Relaxed structures: Sn3Ge3N8

Biaxial strain was applied to Sn3Ge3N8 in the (0001) plane. Positive strain is tensile. Indices refer to the conventional cell of the ordered crystal (P-6). The atoms and the rest of the lattice relaxed, so that the only stress is the imposed one.

Sn3Ge3N8 (P-6), +1% biaxial strain in the (0001) plane, relaxed in PBE (VASP):
{"group": "P-6", "cell": {"a": 8.597, "c": 3.268}, "sites": [["Ge", "3j", 0.4195, 0.1719, 0], ["N", "1d", "1/3", "2/3", 0.5], ["N", "1e", "2/3", "1/3", 0], ["N", "3j", 0.002, 0.7051, 0], ["N", "3k", 0.3598, 0.0388, 0.5], ["Sn", "3k", 0.1607, 0.766, 0.5]]}

Sn3Ge3N8 (P-6), +2% biaxial strain in the (0001) plane, relaxed in PBE (VASP):
{"group": "P-6", "cell": {"a": 8.682, "c": 3.257}, "sites": [["Ge", "3j", 0.4196, 0.1751, 0], ["N", "1d", "1/3", "2/3", 0.5], ["N", "1e", "2/3", "1/3", 0], ["N", "3j", 0.0039, 0.7007, 0], ["N", "3k", 0.3571, 0.0414, 0.5], ["Sn", "3k", 0.1639, 0.7686, 0.5]]}

Sn3Ge3N8 (P-6), +3% biaxial strain in the (0001) plane, relaxed in PBE (VASP):
{"group": "P-6", "cell": {"a": 8.767, "c": 3.245}, "sites": [["Ge", "3j", 0.4197, 0.1779, 0], ["N", "1d", "1/3", "2/3", 0.5], ["N", "1e", "2/3", "1/3", 0], ["N", "3j", 0.0056, 0.6976, 0], ["N", "3k", 0.355, 0.0436, 0.5], ["Sn", "3k", 0.1667, 0.7708, 0.5]]}

Sn3Ge3N8 (P-6), +3% biaxial strain in the (0001) plane, other dimensions held, relaxed in PBE (VASP):
{"group": "P-6", "cell": {"a": 8.767, "c": 3.278}, "sites": [["Ge", "3j", 0.0858, 0.5119, 0], ["N", "1b", 0, 0, 0.5], ["N", "1c", "1/3", "2/3", 0], ["N", "3j", 0.3571, 0.3263, 0], ["N", "3k", 0.0207, 0.3784, 0.5], ["Sn", "3k", 0.2712, 0.1664, 0.5]]}
